Li2TaNbFe2Sn2 (Pmn21)

This crystal was built from LiNbFeSn (F-43m) by making a 2 + 2 superlattice of Nb and Ta (110) planes.

Method
r2SCAN: meta-GGA DFT (VASP), gave the structure
HSE06: hybrid DFT (VASP), at the r2SCAN geometry
PBEsol: plane-wave DFT (GPAW), relaxed for itself
MACE-MPA-0: machine-learned potential, relaxed for itself

Computing times, on virtual CPUs of a shared Intel Xeon server
Method | k-points | One run
r2SCAN (VASP) | 6×5×3 | not given
r2SCAN (GPAW) | 6×5×3 | 12 min on 8 CPUs
PBEsol (GPAW) | 6×5×3 | 2.7 min on 8 CPUs
mBJ (VASP) | 6×5×3 | not given
HSE06 (VASP) | 4×3×2 | not given
MACE-MPA-0 | n/a | under 1 s on 1 CPU
One run is the wall time to compute the 16-atom cell from scratch, at fixed geometry with those k-points, plus any analysis of its bands, orbitals and charges, which differs between methods.

The properties listed below are for a state with no moment on Fe.

Structure
data_Li2TaNbFe2Sn2
_symmetry_space_group_name_H-M 'Pmn21'
_symmetry_Int_Tables_number 31
_cell_length_a 4.323
_cell_length_b 8.647
_cell_length_c 6.115
_cell_angle_alpha 90
_cell_angle_beta 90
_cell_angle_gamma 90
loop_
_atom_site_label
_atom_site_fract_x
_atom_site_fract_y
_atom_site_fract_z
Li1 0 0.8749 0.001
Li2 0 0.3752 0.9989
Fe1 0 0.876 0.5008
Fe2 0 0.374 0.4993
Ta1 0 0.1251 0.2506
Nb1 0 0.6249 0.2493
Sn1 0 0.1247 0.7508
Sn2 0 0.6254 0.7493

Stability
At 0 K, MACE-MPA-0 finds no imaginary vibration in a supercell of 64 atoms.

Properties
Property | r2SCAN | HSE06 | PBEsol | MACE-MPA-0
Band gap (eV) | 0.96 | 1.33 | 0.76 | n/a
Formation energy (eV/atom) | −0.098 | n/a | −0.252 | −0.183
Volume per atom (Å³) | 14.29 | n/a | 14.12 | 14.15
Bulk modulus (GPa) | n/a | n/a | n/a | 176

In r2SCAN the gap is indirect; the valence edge is mainly Fe d; the conduction edge is mainly Nb d and Ta d.